Relaxed structures: Ru5Ni

Films of Ru5Ni with (100) faces were cut to different thicknesses. Each has the bulk's composition, and bare surfaces. Indices refer to the conventional cell of the ordered crystal (Pmn21). On the hexagonal axes of the simpler crystal in which Ni and Ru aren't told apart, (100) is of the type {11-20}. The in-plane lattice was held at the bulk's, and all atoms relaxed.

The (100) surface of Ru5Ni (Pmn21), 4.1 Å film, relaxed in PBE:
18
Lattice="12.7317 0 0 0 4.6512 0 0 0 15.7109" pbc="T T F"
Ru 10.608 1.605 6.581
Ru 2.165 1.673 6.646
Ru 6.308 1.746 6.643
Ru 0.011 2.963 6.619
Ni 8.479 3.038 6.611
Ru 4.242 2.954 6.662
Ni 4.288 0.563 7.855
Ru 12.624 0.615 7.855
Ru 8.545 0.755 7.855
Ru 10.52 3.866 7.855
Ru 6.529 4.049 7.855
Ru 2.076 4.052 7.855
Ru 4.242 2.954 9.049
Ru 10.608 1.605 9.13
Ru 2.165 1.673 9.065
Ru 6.308 1.746 9.068
Ru 0.011 2.963 9.092
Ni 8.479 3.038 9.1

The (100) surface of Ru5Ni (Pmn21), 5.4 Å film, relaxed in PBE:
24
Lattice="12.7317 0 0 0 4.6512 0 0 0 17.0664" pbc="T T F"
Ru 10.657 1.645 6.578
Ru 0.008 3.062 6.598
Ru 6.268 1.627 6.679
Ru 2.166 1.665 6.658
Ru 4.245 3.004 6.708
Ni 8.474 2.964 6.671
Ru 8.476 0.711 7.808
Ru 12.717 0.746 7.838
Ru 6.451 3.924 7.811
Ru 10.559 3.93 7.826
Ni 4.256 0.659 7.886
Ru 2.084 3.971 7.884
Ru 2.173 1.605 9.24
Ru 10.648 1.646 9.183
Ni 8.476 2.984 9.181
Ru 0.014 3.071 9.229
Ru 6.281 1.599 9.255
Ru 4.256 3.036 9.258
Ni 4.258 0.639 10.395
Ru 8.487 0.678 10.359
Ru 6.463 3.952 10.387
Ru 10.566 3.99 10.408
Ru 12.724 0.736 10.468
Ru 2.075 3.97 10.489

The (100) surface of Ru5Ni (Pmn21), 6.8 Å film, relaxed in PBE:
30
Lattice="12.7317 0 0 0 4.6512 0 0 0 18.4219" pbc="T T F"
Ru 2.176 1.617 6.623
Ru 6.299 1.61 6.643
Ru 10.64 1.614 6.609
Ru 4.26 2.995 6.633
Ru 12.725 3.084 6.584
Ni 8.459 3.045 6.713
Ru 0.002 0.743 7.831
Ru 6.421 3.928 7.841
Ru 10.56 3.925 7.842
Ru 2.099 3.951 7.836
Ni 4.254 0.641 7.895
Ru 8.475 0.77 7.86
Ru 6.296 1.541 9.211
Ru 2.159 1.55 9.211
Ru 10.65 1.589 9.211
Ru 4.265 3.049 9.211
Ru 0.013 3.109 9.211
Ni 8.476 3.082 9.211
Ni 4.254 0.641 10.527
Ru 0.002 0.743 10.591
Ru 8.475 0.77 10.562
Ru 6.421 3.928 10.581
Ru 10.56 3.925 10.58
Ru 2.099 3.951 10.586
Ni 8.459 3.045 11.709
Ru 2.176 1.617 11.799
Ru 6.299 1.61 11.779
Ru 10.64 1.614 11.813
Ru 4.26 2.995 11.789
Ru 12.725 3.084 11.838

The (100) surface of Ru5Ni (Pmn21), 8.1 Å film, relaxed in PBE:
36
Lattice="12.7317 0 0 0 4.6512 0 0 0 19.7773" pbc="T T F"
Ru 2.181 1.615 6.611
Ru 6.285 1.586 6.643
Ru 10.638 1.58 6.579
Ru 4.251 3.008 6.646
Ru 0.013 3.115 6.574
Ni 8.469 3.029 6.762
Ru 8.468 0.745 7.842
Ru 12.728 0.758 7.84
Ru 6.405 3.91 7.832
Ru 10.59 3.903 7.833
Ru 2.099 3.952 7.846
Ni 4.254 0.666 7.927
Ru 6.332 1.55 9.215
Ru 2.141 1.559 9.206
Ru 10.615 1.587 9.182
Ru 0.004 3.119 9.191
Ru 4.261 3.102 9.221
Ni 8.473 3.079 9.256
Ni 4.258 0.754 10.521
Ru 8.471 0.776 10.556
Ru 12.728 0.793 10.586
Ru 2.117 3.912 10.595
Ru 6.399 3.876 10.562
Ru 10.591 3.884 10.571
Ni 8.478 2.992 11.85
Ru 2.142 1.577 11.944
Ru 6.327 1.584 11.945
Ru 10.633 1.626 11.931
Ru 0.004 3.083 11.937
Ru 4.264 3.07 11.935
Ni 4.263 0.703 13.015
Ru 8.48 0.683 13.132
Ru 6.447 3.911 13.134
Ru 12.719 0.789 13.203
Ru 2.094 3.905 13.198
Ru 10.551 3.941 13.167
